Relaxed structures from a DFT study of Ga on Sn's site in SnO (P4/nmm)

They can include metastable forms and reference structures, such as a clean host or a free molecule. Learned potentials proposed many of the starting structures, and made any amorphous part.

A periodic cell (GaO24Sn23, charge -1), relaxed in r2SCAN+rVV10:
48
Lattice="7.5891 -3.7946 4.7668 3.7946 7.5891 -4.7668 -3.7946 7.5891 4.7668" pbc="T T T"
Sn 2.853 6.641 -1.182
Sn 6.639 6.648 -1.187
Sn 2.851 10.429 -1.186
Sn 2.812 2.823 -1.128
O 2.842 0.95 0.004
O 8.537 2.841 0.019
O 0.944 2.852 0.011
O 4.744 2.854 0.009
O 2.857 4.743 0.011
O 6.654 4.744 0
O 10.435 4.741 0.009
O 0.947 6.64 0.004
O 4.749 6.644 -0.022
O 2.845 8.536 -0.02
O 0.949 10.442 0.002
O 0.946 14.223 0.014
Ga 0.96 0.961 1.139
Sn 4.755 4.754 1.145
Sn 0.955 8.543 1.144
Sn 4.749 8.541 1.13
Sn 4.704 0.952 1.153
Sn 0.956 4.722 1.151
Sn 8.572 4.755 1.151
Sn 0.962 12.361 1.158
Sn 6.664 -0.98 3.639
Sn 2.827 2.827 3.571
Sn 6.643 2.837 3.622
Sn 2.831 6.642 3.622
Sn -0.987 6.665 3.638
Sn 6.644 6.654 3.623
Sn 2.846 10.435 3.631
Sn 6.668 10.458 3.647
O 2.849 0.951 4.745
O 0.947 2.845 4.747
O 4.746 -0.939 4.773
O 6.637 0.949 4.774
O 4.743 2.848 4.76
O -0.941 4.743 4.769
O 2.842 4.745 4.759
O 6.641 4.748 4.763
O 0.941 6.64 4.774
O 4.738 6.642 4.765
O 2.836 8.536 4.777
O 6.635 8.536 4.79
Sn 4.744 0.954 5.915
Sn 0.948 4.742 5.914
Sn 4.734 4.738 5.908
Sn 4.738 8.536 5.933

A periodic cell (GaO24Sn23, charge +1), relaxed in r2SCAN+rVV10:
48
Lattice="7.5891 -3.7946 4.7668 3.7946 7.5891 -4.7668 -3.7946 7.5891 4.7668" pbc="T T T"
Sn 2.833 2.826 -1.128
Sn 2.859 6.676 -1.122
Sn 6.594 6.661 -1.129
Sn 2.849 10.413 -1.123
O 2.816 0.936 0.025
O 0.958 2.799 0.042
O 4.727 2.825 0.011
O 8.547 2.877 0.047
O 2.852 4.74 -0.016
O 6.628 4.765 0.023
O 0.96 6.638 0.026
O 6.636 8.529 0.047
O 0.94 10.445 0.033
O 4.737 10.443 0.038
O 2.853 12.334 0.016
O 4.723 6.652 0.063
O 2.857 8.551 0.058
Ga 0.98 0.952 0.925
Sn 4.732 0.942 1.164
Sn 0.972 4.725 1.161
Sn 4.733 4.732 1.164
Sn 8.547 4.771 1.186
Sn 0.935 8.538 1.18
Sn 4.748 8.554 1.21
Sn 0.959 12.357 1.181
Sn 2.799 2.79 3.605
Sn 6.659 2.834 3.622
Sn -0.972 6.645 3.64
Sn 6.643 6.646 3.649
Sn 2.86 6.654 3.624
Sn 2.852 10.441 3.65
Sn 6.655 -0.974 3.651
Sn 6.644 10.46 3.676
O 4.717 2.815 4.731
O 2.849 4.712 4.724
O 6.696 -2.837 4.841
O 4.728 -0.94 4.759
O 6.674 0.927 4.775
O 6.632 4.729 4.769
O 4.744 6.639 4.801
O -2.855 6.692 4.821
O 0.947 6.651 4.756
O 2.87 8.546 4.8
O 6.656 8.56 4.789
Sn 4.759 0.954 5.921
Sn 4.729 4.715 5.898
Sn 0.972 4.759 5.915
Sn 4.753 8.542 5.948

A periodic cell (GaO24Sn23, atomic moments summing to 0.8 μB), relaxed in r2SCAN+rVV10:
48
Lattice="7.5891 -3.7946 4.7668 3.7946 7.5891 -4.7668 -3.7946 7.5891 4.7668" pbc="T T T"
Sn 6.607 6.654 -1.152
Sn 2.821 2.82 -1.118
Sn 2.854 6.664 -1.146
Sn 2.85 10.421 -1.147
O 2.825 0.937 0.027
O 0.955 2.814 0.043
O 4.73 2.833 0.019
O 8.544 2.864 0.037
O 2.851 4.74 -0.003
O 6.634 4.753 0.024
O 0.955 6.64 0.027
O 4.729 6.648 0.033
O 2.852 8.549 0.029
O 6.638 8.529 0.021
O 0.941 10.446 0.026
O 4.742 10.442 0.017
O 2.852 12.335 0.02
O 0.942 14.26 0.045
O 10.473 4.746 0.055
Ga 0.969 0.952 1.035
Sn 4.717 0.944 1.171
Sn 0.969 4.72 1.166
Sn 4.739 4.74 1.164
Sn 8.562 4.764 1.175
Sn 0.946 8.542 1.174
Sn 4.749 8.55 1.183
Sn 0.96 12.362 1.177
Sn 2.813 2.804 3.593
Sn 6.652 2.836 3.63
Sn 2.851 6.649 3.63
Sn 6.642 6.648 3.644
Sn -0.98 6.653 3.648
Sn 2.846 10.438 3.649
Sn 6.666 -0.979 3.655
Sn 6.657 10.462 3.669
O 2.852 4.729 4.747
O 4.738 -0.944 4.765
O 6.664 0.934 4.782
O 4.732 2.827 4.755
O 6.636 4.737 4.776
O 0.948 6.647 4.769
O 4.745 6.644 4.798
O 2.856 8.543 4.801
O 6.647 8.552 4.791
Sn 4.755 0.949 5.923
Sn 4.733 4.725 5.914
Sn 0.965 4.753 5.921
Sn 4.75 8.545 5.95

A periodic cell (GaO50Sn49, charge +1), relaxed in r2SCAN+rVV10:
100
Lattice="0 -11.3837 4.7668 -7.5891 3.7946 9.5336 -11.3837 3.7946 -4.7668" pbc="T T T"
Sn -12.317 -0.957 -1.16
Sn -8.568 -0.962 -1.154
Sn -12.308 2.882 -1.176
Sn -8.579 2.88 -1.169
O -10.446 -4.812 0.024
O -12.313 -2.878 -0.015
O -8.572 -2.877 -0.006
O -4.754 -2.843 0.033
O -10.445 -0.966 0.028
O -6.683 -0.967 0.002
O -2.846 -0.937 -0.012
O -4.759 0.94 0.02
O -12.319 0.973 -0.037
O -8.567 0.967 -0.036
O -14.22 2.852 -0.043
O -10.445 2.863 0.007
Ga -10.441 -6.647 0.875
Sn -14.216 0.961 1.128
Sn -10.443 0.958 1.147
Sn -6.677 0.96 1.138
Sn -14.246 4.734 1.14
Sn -6.667 -6.631 1.169
Sn -10.445 -2.886 1.164
Sn -6.669 -2.854 1.158
Sn -2.838 -2.834 1.162
Sn -2.837 0.941 1.165
Sn -4.746 -8.556 3.611
Sn -0.945 -8.572 3.625
Sn -12.318 -4.784 3.596
Sn -8.58 -4.785 3.588
Sn -4.729 -4.751 3.601
Sn -12.342 -0.952 3.601
Sn -8.555 -0.958 3.599
Sn -4.757 -0.961 3.596
Sn -16.148 2.849 3.624
Sn -8.551 2.848 3.607
Sn -12.358 2.856 3.62
O -6.667 -8.531 4.733
O -14.222 -4.764 4.735
O -6.655 -4.761 4.714
O -12.334 -2.876 4.733
O -8.561 -2.883 4.736
O -6.644 2.842 4.746
O -0.906 -10.446 4.806
O -2.836 -8.573 4.762
O -12.341 -6.647 4.788
O -8.554 -6.64 4.785
O -4.723 -6.648 4.758
O -10.449 -4.76 4.771
O -2.819 -4.752 4.761
O -4.739 -2.858 4.76
O -14.226 -0.961 4.761
O -10.449 -0.95 4.76
O -6.658 -0.965 4.751
O -16.135 0.94 4.762
O -12.352 0.949 4.762
O -8.55 0.942 4.755
O -4.759 0.929 4.75
O -14.258 2.858 4.782
O -10.454 2.85 4.758
O -16.155 4.773 4.763
O -12.36 4.759 4.784
O -18.03 6.7 4.786
Sn -2.837 -6.651 5.911
Sn -10.445 -6.641 5.947
Sn -6.64 -6.639 5.897
Sn -14.224 -2.868 5.898
Sn -10.447 -2.855 5.906
Sn -6.657 -2.87 5.891
Sn -14.24 0.94 5.919
Sn -6.653 0.942 5.905
Sn -10.448 0.951 5.911
Sn -18.023 4.78 5.939
Sn -14.251 4.756 5.925
Sn -4.751 -8.55 8.36
Sn -4.745 -4.753 8.374
Sn -16.146 -4.722 8.393
Sn -12.343 -4.728 8.395
Sn -8.546 -4.748 8.383
Sn -16.151 -0.973 8.392
Sn -12.332 -0.945 8.394
Sn -8.523 -0.943 8.392
Sn -12.354 2.842 8.396
Sn -8.532 2.859 8.392
O -4.74 -6.66 9.52
O -8.545 -6.644 9.54
O -6.639 -4.756 9.521
O -14.256 -4.711 9.537
O -10.445 -4.737 9.54
O -8.534 -2.844 9.535
O -14.253 -0.961 9.524
O -10.424 -0.925 9.54
O -8.517 0.976 9.54
O -16.182 -2.845 9.574
O -12.339 -2.828 9.561
O -6.642 -0.937 9.572
Sn -6.639 -6.652 10.675
Sn -10.444 -6.642 10.687
Sn -6.64 -2.861 10.691
Sn -10.429 -2.841 10.695

A periodic cell (GaO50Sn49, atomic moments summing to 0.8 μB), relaxed in r2SCAN+rVV10:
100
Lattice="0 -11.3837 4.7668 -7.5891 3.7946 9.5336 -11.3837 3.7946 -4.7668" pbc="T T T"
Sn -12.322 -0.96 -1.157
Sn -8.554 -0.956 -1.156
Sn -12.312 2.867 -1.186
Sn -8.567 2.87 -1.187
O -10.434 -4.787 0.016
O -12.325 -2.864 -0.004
O -8.555 -2.859 -0.003
O -4.753 -2.845 0.011
O -10.438 -0.965 0.01
O -6.658 -0.954 -0.005
O -2.844 -0.946 -0.003
O -4.747 0.947 0.014
O -12.327 0.955 -0.026
O -8.556 0.96 -0.027
O -14.226 2.845 -0.034
O -10.439 2.85 -0.009
Ga -10.437 -6.647 0.971
Sn -6.66 -2.853 1.15
Sn -10.441 0.949 1.137
Sn -14.223 0.952 1.126
Sn -6.662 0.96 1.135
Sn -14.24 4.736 1.135
Sn -6.676 -6.64 1.163
Sn -10.442 -2.886 1.158
Sn -2.845 -2.843 1.154
Sn -2.824 0.942 1.163
Sn -4.74 -8.553 3.609
Sn -0.93 -8.57 3.632
Sn -12.318 -4.775 3.583
Sn -8.57 -4.775 3.574
Sn -4.74 -4.752 3.595
Sn -12.34 -0.953 3.601
Sn -8.546 -0.956 3.594
Sn -4.751 -0.957 3.597
Sn -12.344 2.848 3.608
Sn -8.546 2.847 3.605
Sn -16.144 2.851 3.618
O -6.654 -8.534 4.736
O -14.228 -4.756 4.74
O -6.651 -4.76 4.725
O -12.334 -2.863 4.742
O -8.554 -2.865 4.737
O -6.651 -0.96 4.748
O -0.923 -10.44 4.795
O -2.839 -8.557 4.766
O -12.339 -6.647 4.77
O -8.549 -6.642 4.765
O -4.736 -6.647 4.754
O -10.442 -4.755 4.757
O -2.837 -4.753 4.753
O -4.747 -2.857 4.754
O -14.232 -0.955 4.757
O -10.441 -0.951 4.75
O -16.134 0.945 4.763
O -12.343 0.948 4.76
O -8.547 0.945 4.754
O -4.756 0.939 4.752
O -14.242 2.85 4.763
O -10.444 2.846 4.756
O -6.646 2.842 4.751
O -12.346 4.747 4.77
O -16.142 4.755 4.77
O -18.026 6.67 4.782
Sn -10.442 -6.644 5.92
Sn -6.643 -6.643 5.897
Sn -2.842 -6.649 5.91
Sn -14.227 -2.862 5.9
Sn -10.441 -2.853 5.898
Sn -6.658 -2.867 5.89
Sn -14.237 0.944 5.914
Sn -10.441 0.947 5.909
Sn -6.651 0.942 5.906
Sn -14.242 4.748 5.919
Sn -18.028 4.776 5.932
Sn -4.749 -8.543 8.365
Sn -16.149 -4.721 8.397
Sn -12.344 -4.737 8.384
Sn -8.544 -4.746 8.377
Sn -4.748 -4.747 8.372
Sn -16.151 -0.975 8.394
Sn -12.339 -0.953 8.389
Sn -8.532 -0.942 8.39
Sn -12.336 2.849 8.389
Sn -8.519 2.866 8.4
O -8.545 -6.643 9.534
O -4.747 -6.649 9.524
O -6.643 -4.75 9.522
O -14.242 -4.734 9.534
O -10.442 -4.744 9.529
O -12.346 -2.844 9.549
O -8.54 -2.848 9.533
O -14.243 -0.958 9.529
O -10.435 -0.945 9.534
O -8.535 0.959 9.541
O -16.162 -2.848 9.558
O -6.644 -0.943 9.553
Sn -10.441 -6.643 10.685
Sn -6.643 -6.647 10.678
Sn -6.645 -2.854 10.687
Sn -10.438 -2.85 10.687

A periodic cell (GaO50Sn49, charge -1), relaxed in r2SCAN+rVV10:
100
Lattice="0 -11.3837 4.7668 -7.5891 3.7946 9.5336 -11.3837 3.7946 -4.7668" pbc="T T T"
Sn -12.328 -0.957 -1.16
Sn -8.539 -0.957 -1.157
Sn -12.319 2.857 -1.212
Sn -8.552 2.854 -1.205
O -10.434 -4.735 0.001
O -12.338 -2.842 0.005
O -8.527 -2.843 0.005
O -4.744 -2.848 -0.011
O -10.434 -0.956 -0.008
O -2.849 -0.958 0.009
O -6.633 -0.945 -0.012
O -12.33 0.944 -0.018
O -8.541 0.944 -0.016
O -4.735 0.948 -0.004
O -14.234 2.848 -0.023
O -10.438 2.842 -0.036
Sn -6.681 -6.643 1.15
Sn -10.432 -2.881 1.143
Sn -10.435 0.948 1.13
Sn -2.807 0.949 1.147
Sn -14.225 0.957 1.131
Sn -6.642 0.955 1.134
Sn -14.226 4.743 1.134
Ga -10.428 -6.637 1.151
Sn -6.639 -2.844 1.151
Sn -2.849 -2.848 1.156
Sn -0.918 -8.569 3.638
Sn -4.733 -8.543 3.612
Sn -12.319 -4.759 3.557
Sn -8.555 -4.761 3.557
Sn -4.747 -4.744 3.593
Sn -12.333 -0.95 3.597
Sn -8.539 -0.95 3.594
Sn -4.743 -0.947 3.59
Sn -12.334 2.845 3.601
Sn -8.538 2.847 3.602
Sn -16.135 2.858 3.612
O -6.637 -8.539 4.748
O -12.335 -6.642 4.73
O -8.538 -6.643 4.73
O -14.233 -4.747 4.747
O -10.436 -4.743 4.73
O -6.64 -4.746 4.745
O -2.85 -4.738 4.75
O -12.33 -2.843 4.745
O -8.542 -2.842 4.743
O -4.746 -2.844 4.746
O -6.642 -0.948 4.749
O -0.956 -10.437 4.767
O -2.846 -8.53 4.774
O -4.744 -6.637 4.752
O -14.232 -0.948 4.753
O -10.435 -0.945 4.75
O -12.331 0.949 4.755
O -4.747 0.948 4.752
O -16.129 0.951 4.76
O -8.539 0.951 4.755
O -14.227 2.842 4.753
O -10.435 2.846 4.757
O -6.642 2.847 4.756
O -16.121 4.737 4.775
O -12.329 4.742 4.755
O -18.027 6.626 4.766
Sn -10.437 -6.643 5.877
Sn -6.647 -6.641 5.891
Sn -2.845 -6.636 5.911
Sn -14.222 -2.855 5.905
Sn -10.435 -2.851 5.893
Sn -6.649 -2.853 5.894
Sn -14.23 0.947 5.913
Sn -10.434 0.949 5.914
Sn -6.641 0.948 5.911
Sn -14.229 4.741 5.915
Sn -18.027 4.778 5.915
Sn -4.742 -8.538 8.364
Sn -16.161 -4.717 8.404
Sn -12.347 -4.737 8.379
Sn -8.541 -4.736 8.374
Sn -4.746 -4.74 8.368
Sn -16.157 -0.98 8.403
Sn -12.347 -0.956 8.376
Sn -8.54 -0.94 8.38
Sn -12.32 2.849 8.376
Sn -8.509 2.875 8.406
O -8.539 -6.637 9.525
O -4.744 -6.639 9.521
O -14.23 -4.752 9.538
O -10.438 -4.739 9.526
O -6.642 -4.741 9.526
O -16.124 -2.848 9.535
O -12.342 -2.847 9.534
O -8.541 -2.843 9.53
O -10.444 -0.954 9.526
O -14.229 -0.944 9.542
O -6.644 -0.944 9.529
O -8.551 0.941 9.542
Sn -10.436 -6.639 10.684
Sn -6.639 -6.638 10.68
Sn -10.443 -2.845 10.689
Sn -6.643 -2.839 10.686

A periodic cell (GaO24Sn23, charge +1), relaxed in HSE06:
48
Lattice="7.5891 -3.7946 4.7668 3.7946 7.5891 -4.7668 -3.7946 7.5891 4.7668" pbc="T T T"
Sn 2.881 2.856 -1.128
Sn 2.867 6.692 -1.095
Sn 6.579 6.664 -1.092
Sn 2.854 10.412 -1.092
O 2.809 0.924 0.028
O 0.981 2.788 0.036
O 4.729 2.809 0.023
O 2.847 4.745 -0.025
O 6.598 4.77 0.032
O 8.518 6.642 -0.01
O 0.975 6.653 0.015
O 0.935 10.431 0.025
O 2.843 12.329 0.028
O 8.548 2.907 0.051
O 4.709 6.655 0.096
O 6.615 8.521 0.077
O 2.856 8.565 0.081
O 4.743 10.445 0.064
Ga 0.973 0.953 0.584
Sn 4.758 0.941 1.171
Sn 0.977 4.749 1.157
Sn 4.723 4.736 1.168
Sn 8.522 4.774 1.19
Sn 0.929 8.535 1.168
Sn 4.736 8.553 1.232
Sn 0.947 12.333 1.177
Sn 2.799 2.786 3.638
Sn 6.656 2.837 3.631
Sn -0.921 6.607 3.645
Sn 2.875 6.654 3.642
Sn 6.627 -0.933 3.653
Sn 6.636 6.636 3.658
Sn 2.853 10.446 3.668
Sn 6.61 10.43 3.671
O 4.714 2.791 4.729
O 2.85 4.708 4.723
O 6.711 -2.823 4.839
O 6.689 0.931 4.786
O 6.62 4.713 4.772
O 4.75 6.636 4.815
O -2.851 6.7 4.811
O 0.968 6.658 4.769
O 2.885 8.558 4.808
O 6.653 8.56 4.786
Sn 4.747 0.953 5.92
Sn 4.728 4.708 5.892
Sn 0.98 4.75 5.919
Sn 4.752 8.54 5.942

A periodic cell (GaO24Sn23, net moment 1 μB), relaxed in HSE06:
48
Lattice="7.5891 -3.7946 4.7668 3.7946 7.5891 -4.7668 -3.7946 7.5891 4.7668" pbc="T T T"
Sn 2.832 2.823 -1.107
Sn 2.863 6.666 -1.122
Sn 6.615 6.655 -1.123
Sn 2.856 10.418 -1.121
O 2.823 0.94 0.041
O 0.962 2.815 0.046
O 4.736 2.83 0.02
O 8.545 2.87 0.039
O 2.847 4.743 -0.004
O 6.625 4.755 0.017
O 0.962 6.645 0.014
O 4.733 6.648 0.04
O 8.534 6.643 0.004
O 2.852 8.549 0.037
O 6.631 8.531 0.032
O 0.946 10.437 0.016
O 4.745 10.437 0.027
O 2.846 12.332 0.016
O 10.469 4.75 0.062
O 0.949 14.26 0.052
Ga 0.963 0.954 0.931
Sn 4.729 0.946 1.164
Sn 0.965 4.731 1.155
Sn 4.735 4.737 1.151
Sn 8.547 4.761 1.169
Sn 0.939 8.538 1.155
Sn 4.743 8.546 1.184
Sn 0.954 12.348 1.166
Sn 2.816 2.807 3.621
Sn 6.656 2.835 3.637
Sn 2.852 6.653 3.644
Sn 6.666 -0.971 3.667
Sn 6.643 6.647 3.654
Sn -0.968 6.654 3.662
Sn 2.852 10.438 3.661
Sn 6.655 10.458 3.682
O 4.732 2.82 4.747
O 2.842 4.728 4.742
O 6.664 0.939 4.785
O 6.632 4.733 4.773
O 4.744 6.643 4.794
O 0.954 6.652 4.777
O 2.858 8.547 4.799
O 6.647 8.55 4.794
Sn 4.752 0.95 5.911
Sn 4.729 4.723 5.896
Sn 0.957 4.752 5.909
Sn 4.746 8.543 5.932

A periodic cell (GaO24Sn23, charge -1), relaxed in HSE06:
48
Lattice="7.5891 -3.7946 4.7668 3.7946 7.5891 -4.7668 -3.7946 7.5891 4.7668" pbc="T T T"
Sn 2.852 6.644 -1.167
Sn 6.64 6.647 -1.17
Sn 2.853 10.431 -1.17
Sn 2.812 2.823 -1.112
O 2.847 0.952 0.001
O 8.535 2.836 0.018
O 0.947 2.857 0.008
O 4.746 2.852 0.01
O 2.854 4.744 0.011
O 6.65 4.74 0
O 10.429 4.743 0.005
O 0.943 6.639 0.004
O 4.749 6.641 -0.024
O 2.842 8.537 -0.022
O 0.948 10.439 0.002
O 0.948 14.22 0.009
Ga 0.959 0.961 1.149
Sn 4.702 0.952 1.142
Sn 0.954 4.719 1.137
Sn 4.751 4.75 1.129
Sn 8.572 4.751 1.132
Sn 0.954 8.541 1.129
Sn 4.748 8.541 1.107
Sn 0.96 12.362 1.136
Sn 2.831 2.829 3.584
Sn 6.644 2.839 3.63
Sn 2.83 6.644 3.634
Sn 6.645 6.652 3.641
Sn 2.847 10.434 3.646
Sn 6.67 -0.98 3.656
Sn -0.986 6.667 3.654
Sn 6.669 10.461 3.668
O 2.85 0.952 4.742
O 0.951 2.846 4.743
O 4.749 -0.94 4.776
O 6.637 0.954 4.772
O 4.748 2.85 4.763
O -0.939 4.745 4.771
O 2.843 4.749 4.759
O 6.639 4.747 4.764
O 0.945 6.641 4.777
O 4.736 6.641 4.766
O 2.834 8.534 4.777
O 6.632 8.533 4.789
Sn 4.746 0.953 5.899
Sn 0.948 4.743 5.898
Sn 4.733 4.739 5.898
Sn 4.737 8.537 5.917

A periodic cell (GaO24Sn23, charge +1), relaxed in DD-RSH-CAM:
48
Lattice="7.5891 -3.7946 4.7668 3.7946 7.5891 -4.7668 -3.7946 7.5891 4.7668" pbc="T T T"
Sn 2.893 2.867 -1.12
Sn 2.862 6.688 -1.071
Sn 6.588 6.661 -1.068
Sn 2.851 10.414 -1.07
O 2.802 0.927 0.008
O 0.978 2.785 0.008
O 4.727 2.815 0.027
O 2.849 4.742 -0.021
O 6.605 4.766 0.042
O 8.521 6.641 0.001
O 0.972 6.651 0.028
O 0.936 10.431 0.037
O 2.844 12.332 0.029
O 8.548 2.901 0.051
O 4.712 6.656 0.097
O 6.616 8.525 0.083
O 2.856 8.563 0.085
O 4.743 10.44 0.065
Ga 0.967 0.949 0.521
Sn 0.974 4.74 1.138
Sn 4.749 0.944 1.154
Sn 4.728 4.744 1.157
Sn 8.53 4.77 1.176
Sn 0.934 8.536 1.157
Sn 4.737 8.553 1.216
Sn 0.947 12.341 1.159
Sn -0.906 6.599 3.649
Sn 6.61 -0.922 3.661
Sn 2.81 2.795 3.656
Sn 6.654 2.84 3.659
Sn 6.636 6.633 3.682
Sn 2.871 6.654 3.665
Sn 2.851 10.443 3.694
Sn 6.596 10.417 3.672
O 4.719 2.799 4.742
O 2.851 4.713 4.736
O 6.71 -2.826 4.815
O 6.683 0.933 4.786
O 6.625 4.715 4.779
O 4.749 6.636 4.816
O -2.85 6.703 4.782
O 0.965 6.656 4.775
O 2.879 8.556 4.812
O 6.652 8.558 4.785
Sn 4.741 0.957 5.912
Sn 0.982 4.741 5.907
Sn 4.733 4.712 5.883
Sn 4.751 8.537 5.924

A periodic cell (GaO24Sn23, net moment 1 μB), relaxed in DD-RSH-CAM:
48
Lattice="7.5891 -3.7946 4.7668 3.7946 7.5891 -4.7668 -3.7946 7.5891 4.7668" pbc="T T T"
Sn 2.84 2.833 -1.1
Sn 6.615 6.649 -1.096
Sn 2.857 6.661 -1.107
Sn 2.852 10.42 -1.099
O 2.803 0.944 0.034
O 0.963 2.796 0.035
O 4.73 2.83 0.022
O 8.546 2.869 0.036
O 2.847 4.738 0
O 6.626 4.749 0.03
O 0.961 6.644 0.021
O 4.727 6.641 0.043
O 8.536 6.639 0.009
O 2.847 8.545 0.037
O 6.633 8.529 0.036
O 0.943 10.435 0.025
O 4.742 10.438 0.029
O 2.845 12.336 0.019
Ga 0.962 0.955 0.859
Sn 0.966 4.723 1.141
Sn 4.736 4.737 1.144
Sn 0.942 8.537 1.146
Sn 0.953 12.358 1.146
Sn 4.719 0.95 1.153
Sn 8.562 4.756 1.152
Sn 4.741 8.543 1.154
Sn 2.818 2.811 3.647
Sn 6.654 -0.962 3.678
Sn 6.655 2.837 3.653
Sn -0.959 6.648 3.676
Sn 6.645 6.644 3.67
Sn 2.85 6.655 3.663
Sn 2.847 10.438 3.68
Sn 6.646 10.45 3.693
O 6.696 -2.838 4.818
O 6.669 0.939 4.783
O 4.735 2.825 4.755
O 2.847 4.732 4.75
O 6.635 4.732 4.778
O 4.746 6.644 4.793
O -2.846 6.692 4.808
O 0.952 6.657 4.781
O 2.857 8.548 4.806
O 6.647 8.551 4.79
Sn 4.753 0.951 5.892
Sn 4.735 4.729 5.884
Sn 0.96 4.75 5.891
Sn 4.748 8.543 5.919

A periodic cell (GaO24Sn23, charge -1), relaxed in DD-RSH-CAM:
48
Lattice="7.5891 -3.7946 4.7668 3.7946 7.5891 -4.7668 -3.7946 7.5891 4.7668" pbc="T T T"
Sn 6.64 6.646 -1.15
Sn 2.852 10.432 -1.151
Sn 2.813 2.823 -1.094
Sn 2.851 6.644 -1.148
O 2.851 0.952 0
O 8.535 2.837 0.018
O 0.948 2.861 0.006
O 4.747 2.851 0.01
O 2.853 4.743 0.013
O 6.648 4.738 0.001
O 10.425 4.743 0.003
O 0.942 6.64 0.004
O 4.749 6.64 -0.024
O 2.842 8.537 -0.022
O 0.946 10.438 0.002
O 0.949 14.216 0.007
Ga 0.959 0.962 1.114
Sn 4.704 0.952 1.127
Sn 0.954 4.722 1.121
Sn 4.75 4.749 1.111
Sn 8.57 4.751 1.116
Sn 0.953 8.541 1.11
Sn 4.748 8.541 1.087
Sn 0.96 12.36 1.12
Sn 2.831 2.829 3.603
Sn 6.644 2.838 3.648
Sn 6.67 -0.98 3.674
Sn 2.831 6.644 3.652
Sn -0.986 6.667 3.672
Sn 6.644 6.652 3.659
Sn 2.847 10.433 3.664
Sn 6.668 10.461 3.686
O 2.851 0.952 4.741
O 0.951 2.846 4.743
O 4.75 -0.941 4.777
O 6.637 0.954 4.772
O 4.749 2.85 4.764
O -0.94 4.746 4.773
O 6.638 4.746 4.764
O 2.843 4.75 4.761
O 0.945 6.642 4.777
O 4.736 6.641 4.766
O 2.835 8.534 4.777
O 6.632 8.533 4.789
Sn 4.747 0.952 5.88
Sn 0.948 4.744 5.88
Sn 4.733 4.739 5.88
Sn 4.738 8.538 5.899
